Relaxed structures: Ga5AlAs6

In Ga5AlAs6, every Al atom was replaced by B, In or Sb. Each began in the structure of Ga5AlAs6, and the atoms and the lattice relaxed within its symmetry.

Ga5AlAs6 (Pmm2), relaxed in PBEsol (VASP):
{"group": "Pmm2", "cell": {"a": 4.008, "b": 12.023, "c": 5.665}, "sites": [["Al", "1d", 0.5, 0.5, 0.4992], ["As", "1b", 0, 0.5, 0.2491], ["As", "1c", 0.5, 0, 0.7502], ["As", "2g", 0, 0.1665, 0.2505], ["As", "2h", 0.5, 0.333, 0.7499], ["Ga", "1a", 0, 0, 0.0001], ["Ga", "2g", 0, 0.3328, 0.9999], ["Ga", "2h", 0.5, 0.1664, 0.5003]]}

Ga5BAs6 (Pmm2), relaxed in PBEsol (VASP):
{"group": "Pmm2", "cell": {"a": 3.887, "b": 11.724, "c": 5.529}, "sites": [["As", "1b", 0, 0.5, 0.3101], ["As", "1c", 0.5, 0, 0.7355], ["As", "2g", 0, 0.1723, 0.2356], ["As", "2h", 0.5, 0.355, 0.7365], ["B", "1d", 0.5, 0.5, 0.5158], ["Ga", "1a", 0, 0, 0.9939], ["Ga", "2g", 0, 0.3484, 0.0041], ["Ga", "2h", 0.5, 0.1766, 0.4961]]}

Ga5InAs6 (Pmm2), relaxed in PBEsol (VASP):
{"group": "Pmm2", "cell": {"a": 4.05, "b": 12.176, "c": 5.736}, "sites": [["As", "1b", 0, 0.5, 0.2178], ["As", "1c", 0.5, 0, 0.7549], ["As", "2g", 0, 0.164, 0.2553], ["As", "2h", 0.5, 0.3227, 0.7569], ["Ga", "1a", 0, 0, 0.002], ["Ga", "2g", 0, 0.3266, 0.9993], ["Ga", "2h", 0.5, 0.1621, 0.5012], ["In", "1d", 0.5, 0.5, 0.4996]]}

Ga5SbAs6 (Pmm2), held on the lattice of Ga5AlAs6, relaxed in PBEsol (VASP):
{"group": "Pmm2", "cell": {"a": 4.009, "b": 12.036, "c": 5.657}, "sites": [["As", "1b", 0, 0.5, 0.1807], ["As", "1c", 0.5, 0, 0.7625], ["As", "2g", 0, 0.1608, 0.2617], ["As", "2h", 0.5, 0.3086, 0.7652], ["Ga", "1a", 0, 0, 0.0033], ["Ga", "2g", 0, 0.3174, 0.9965], ["Ga", "2h", 0.5, 0.1553, 0.4996], ["Sb", "1d", 0.5, 0.5, 0.5075]]}
